Trigonal Ca3CrO6 from first principles

Ca3CrO6 was built from Mg3MoO6 (R3) by replacing Mo by Cr, then replacing Mg by Ca.

How was it computed?
r2SCAN: meta-GGA DFT (VASP), gave the structure
HSE06: hybrid DFT (VASP), at the r2SCAN geometry
PBEsol: plane-wave DFT (VASP), relaxed for itself

Computing times, on virtual CPUs of a shared Intel Xeon server
Method | k-points | One run
r2SCAN (VASP) | 7×7×7 | 3.2 min on 6 CPUs
PBEsol (VASP) | 7×7×7 | 1.9 min on 2 CPUs
HSE06 (VASP) | 4×4×4 | 13 min on 16 CPUs
RPA@r2SCAN (VASP) | n/a | 74 min on 16 CPUs
One run is the wall time to compute the 10-atom cell from scratch, at fixed geometry with those k-points, plus any analysis of its bands, orbitals and charges, which differs between methods. The RPA's time for a cell covers about twenty starts of its program, on the primitive cell and several k-meshes, which count as one run.

The properties listed below are for a state with no moment on Cr. Optical values are for the mean permittivity over polarisations, from direct transitions, broadened by 0.1 eV or more, and lack excitons, local fields and phonons. They have a k-mesh of their own (12×12×12), which can leave them a few per cent off. For HSE06 they come from the transitions of r2SCAN, all moved by the difference between the direct gaps, which can jump by a few tenths of an eV where that gap changes its k-point or its bands. The onset of absorption is not the band gap. In tests on known crystals, it was typically 23% too low in PBEsol and 8% too low in r2SCAN, but 9% too high with the hybrid HSE06. In tests on transparent crystals, the index at 589 nm was typically 11% too high in PBEsol and 6% too high in r2SCAN, and 3 or 4% off with the hybrid HSE06.

Where are the atoms?
The crystal is trigonal (R3). Its primitive cell in extended XYZ format, in Å:
10
Lattice="2.8147 1.6251 4.5773 -2.8147 1.6251 4.5773 0 -3.2501 4.5773" pbc="T T T"
O -1.309 1.932 7.672
O 2.327 0.167 7.672
O -1.019 -2.099 7.672
O 0.89 -1.184 5.207
O -1.47 -0.179 5.207
O 0.58 1.363 5.207
Ca 0 0 0.28
Ca 0 0 10.76
Ca 0 0 7.023
Cr 0 0 3.952

Ca has 6 O at 2.20 to 2.56 Å; Cr has 6 O at 1.76 to 1.94 Å.

What is known of its stability?
At 0 K, the machine-learned potential MACE-MPA-0 finds a vibration that is very soft or unstable. The RPA's numerical error is about 5 meV per atom in a crystal with a clear gap and 15 in one without (40 in a magnetic metal), or at times three times that, so it doesn't resolve smaller differences. Its formation energies count from magnetic elements whose own energies can be 0.1 to 0.2 eV per atom off. In RPA@r2SCAN (VASP), at the r2SCAN geometry, this crystal's formation energy from the elements is −2.541 eV/atom.

What does the calculation predict?
Property | r2SCAN | HSE06 | PBEsol
Band gap (eV) | 1.07 | 2.18 | 1.00
Formation energy (eV/atom) | −2.587 | n/a | −2.518
Volume per atom (Å³) | 12.56 | n/a | 12.37
Onset of strong absorption (10 per μm), in eV | 1.28 | 2.26 | 1.23
Reflectance at 589 nm (%) | 35.0 | 28.6 | 36.2
Refractive index at 589 nm | 2.41 | 3.30 | 2.28

In r2SCAN the gap is nearly direct; the valence edge is mainly O p; the conduction edge is mainly Cr d and O p.